Relaxed structures: Zr2GeSiO8

In Zr2GeSiO8, every Si atom was replaced by Ti or Sn. Each began in the structure of Zr2GeSiO8, and the atoms and the lattice relaxed within its symmetry.

Zr2GeSiO8 (I-4), relaxed in r2SCAN (our DFT code):
{"group": "I-4", "cell": {"a": 4.807, "c": 10.566}, "sites": [["Ge", "2d", 0, 0.5, 0.75], ["O", "8g", 0.1638, 0.25, 0.078], ["O", "8g", 0.166, 0.7748, 0.6694], ["Si", "2a", 0, 0, 0], ["Zr", "2b", 0, 0, 0.5], ["Zr", "2c", 0, 0.5, 0.25]]}

Zr2GeSiO8 (I-4), relaxed in AM05 (VASP):
{"group": "I-4", "cell": {"a": 4.804, "c": 10.515}, "sites": [["Ge", "2d", 0, 0.5, 0.75], ["O", "8g", 0.1658, 0.2512, 0.0789], ["O", "8g", 0.1679, 0.775, 0.6685], ["Si", "2a", 0, 0, 0], ["Zr", "2b", 0, 0, 0.5], ["Zr", "2c", 0, 0.5, 0.25]]}

Zr2GeSiO8 (I-4), relaxed in N12 (VASP):
{"group": "I-4", "cell": {"a": 4.773, "c": 10.48}, "sites": [["Ge", "2d", 0, 0.5, 0.75], ["O", "8g", 0.1649, 0.2496, 0.0779], ["O", "8g", 0.1672, 0.7754, 0.6692], ["Si", "2a", 0, 0, 0], ["Zr", "2b", 0, 0, 0.5], ["Zr", "2c", 0, 0.5, 0.25]]}

Zr2GeSiO8 (I-4), relaxed in r2SCAN+rVV10 (our DFT code):
{"group": "I-4", "cell": {"a": 4.8, "c": 10.53}, "sites": [["Ge", "2d", 0, 0.5, 0.75], ["O", "8g", 0.1639, 0.25, 0.0784], ["O", "8g", 0.166, 0.7747, 0.669], ["Si", "2a", 0, 0, 0], ["Zr", "2b", 0, 0, 0.5], ["Zr", "2c", 0, 0.5, 0.25]]}

Zr2GeTiO8 (I-4), relaxed in r2SCAN (our DFT code):
{"group": "I-4", "cell": {"a": 4.92, "c": 10.524}, "sites": [["Ge", "2d", 0, 0.5, 0.75], ["O", "8g", 0.1773, 0.2789, 0.0839], ["O", "8g", 0.1817, 0.7523, 0.6657], ["Ti", "2a", 0, 0, 0], ["Zr", "2b", 0, 0, 0.5], ["Zr", "2c", 0, 0.5, 0.25]]}

Zr2GeTiO8 (I-4), relaxed in AM05 (VASP):
{"group": "I-4", "cell": {"a": 4.911, "c": 10.474}, "sites": [["Ge", "2d", 0, 0.5, 0.75], ["O", "8g", 0.1782, 0.279, 0.0846], ["O", "8g", 0.1828, 0.7532, 0.6649], ["Ti", "2a", 0, 0, 0], ["Zr", "2b", 0, 0, 0.5], ["Zr", "2c", 0, 0.5, 0.25]]}

Zr2GeTiO8 (I-4), relaxed in N12 (VASP):
{"group": "I-4", "cell": {"a": 4.887, "c": 10.448}, "sites": [["Ge", "2d", 0, 0.5, 0.75], ["O", "8g", 0.1776, 0.2793, 0.0839], ["O", "8g", 0.1814, 0.7541, 0.6659], ["Ti", "2a", 0, 0, 0], ["Zr", "2b", 0, 0, 0.5], ["Zr", "2c", 0, 0.5, 0.25]]}

Zr2GeTiO8 (I-4), relaxed in r2SCAN+rVV10 (our DFT code):
{"group": "I-4", "cell": {"a": 4.911, "c": 10.487}, "sites": [["Ge", "2d", 0, 0.5, 0.75], ["O", "8g", 0.1777, 0.2787, 0.0844], ["O", "8g", 0.1822, 0.7517, 0.6652], ["Ti", "2a", 0, 0, 0], ["Zr", "2b", 0, 0, 0.5], ["Zr", "2c", 0, 0.5, 0.25]]}

Zr2GeSnO8 (I-4), unstable to distortion according to a learned potential, relaxed in PBEsol (our DFT code):
{"group": "I-4", "cell": {"a": 4.983, "c": 10.547}, "sites": [["Ge", "2d", 0, 0.5, 0.75], ["O", "8g", 0.1901, 0.2956, 0.0889], ["O", "8g", 0.1962, 0.7379, 0.6634], ["Sn", "2a", 0, 0, 0], ["Zr", "2b", 0, 0, 0.5], ["Zr", "2c", 0, 0.5, 0.25]]}

Zr2GeSnO8 (I-4), unstable to distortion according to a learned potential, relaxed in N12 (VASP):
{"group": "I-4", "cell": {"a": 4.961, "c": 10.525}, "sites": [["Ge", "2d", 0, 0.5, 0.75], ["O", "8g", 0.1893, 0.2964, 0.0879], ["O", "8g", 0.1954, 0.7373, 0.6646], ["Sn", "2a", 0, 0, 0], ["Zr", "2b", 0, 0, 0.5], ["Zr", "2c", 0, 0.5, 0.25]]}

Zr2GeSnO8 (I-4), unstable to distortion according to a learned potential, relaxed in r2SCAN+rVV10 (our DFT code):
{"group": "I-4", "cell": {"a": 4.981, "c": 10.558}, "sites": [["Ge", "2d", 0, 0.5, 0.75], ["O", "8g", 0.1886, 0.2949, 0.0881], ["O", "8g", 0.1947, 0.7366, 0.6641], ["Sn", "2a", 0, 0, 0], ["Zr", "2b", 0, 0, 0.5], ["Zr", "2c", 0, 0.5, 0.25]]}

Zr2GeTiO8 (I-4), held on the lattice of Zr2GeSiO8, relaxed in r2SCAN (our DFT code):
{"group": "I-4", "cell": {"a": 4.807, "c": 10.566}, "sites": [["Ge", "2d", 0, 0.5, 0.75], ["O", "8g", 0.1804, 0.2777, 0.0853], ["O", "8g", 0.1854, 0.7501, 0.6642], ["Ti", "2a", 0, 0, 0], ["Zr", "2b", 0, 0, 0.5], ["Zr", "2c", 0, 0.5, 0.25]]}

Zr2GeTiO8 (I-4), held on the lattice of Zr2GeSiO8, relaxed in PBEsol (our DFT code):
{"group": "I-4", "cell": {"a": 4.802, "c": 10.505}, "sites": [["Ge", "2d", 0, 0.5, 0.75], ["O", "8g", 0.1815, 0.2771, 0.0862], ["O", "8g", 0.1869, 0.7509, 0.6629], ["Ti", "2a", 0, 0, 0], ["Zr", "2b", 0, 0, 0.5], ["Zr", "2c", 0, 0.5, 0.25]]}

Zr2GeTiO8 (I-4), held on the lattice of Zr2GeSiO8, relaxed in N12 (VASP):
{"group": "I-4", "cell": {"a": 4.773, "c": 10.48}, "sites": [["Ge", "2d", 0, 0.5, 0.75], ["O", "8g", 0.1808, 0.2778, 0.0855], ["O", "8g", 0.1851, 0.7517, 0.6643], ["Ti", "2a", 0, 0, 0], ["Zr", "2b", 0, 0, 0.5], ["Zr", "2c", 0, 0.5, 0.25]]}

Zr2GeTiO8 (I-4), held on the lattice of Zr2GeSiO8, relaxed in r2SCAN+rVV10 (our DFT code):
{"group": "I-4", "cell": {"a": 4.8, "c": 10.531}, "sites": [["Ge", "2d", 0, 0.5, 0.75], ["O", "8g", 0.1808, 0.2774, 0.0858], ["O", "8g", 0.1858, 0.7495, 0.6637], ["Ti", "2a", 0, 0, 0], ["Zr", "2b", 0, 0, 0.5], ["Zr", "2c", 0, 0.5, 0.25]]}
